Relaxed structures: BiSbSeTe2

Biaxial strain was applied to a sheet of BiSbSeTe2 in its plane. Positive strain is tensile. Only the atoms relaxed in the strained cells.

A sheet of BiSbSeTe2, -3% biaxial strain in its plane, relaxed in PBEsol (Quantum ESPRESSO):
5
Lattice="4.0837 0 0 -2.0419 3.5366 0 0 0 20.1268" pbc="T T F"
Te 0 2.358 6.391
Sb 0 0 8.156
Se 2.042 1.179 9.963
Bi 0 2.358 11.887
Te 0 0 13.737

A sheet of BiSbSeTe2, -1.5% biaxial strain in its plane, relaxed in PBEsol (Quantum ESPRESSO):
5
Lattice="4.1469 0 0 -2.0734 3.5913 0 0 0 20.1268" pbc="T T F"
Te 0 2.394 6.448
Sb 0 0 8.186
Se 2.073 1.197 9.964
Bi 0 2.394 11.858
Te 0 0 13.679

A sheet of BiSbSeTe2, +1.5% biaxial strain in its plane, relaxed in PBEsol (Quantum ESPRESSO):
5
Lattice="4.2732 0 0 -2.1366 3.7007 0 0 0 20.1268" pbc="T T F"
Te 0 2.467 6.561
Sb 0 0 8.246
Se 2.137 1.234 9.967
Bi 0 2.467 11.798
Te 0 0 13.562

A sheet of BiSbSeTe2, +3% biaxial strain in its plane, relaxed in PBEsol (Quantum ESPRESSO):
5
Lattice="4.3363 0 0 -2.1682 3.7554 0 0 0 20.1268" pbc="T T F"
Te 0 2.504 6.617
Sb 0 0 8.276
Se 2.168 1.252 9.969
Bi 0 2.504 11.768
Te 0 0 13.504
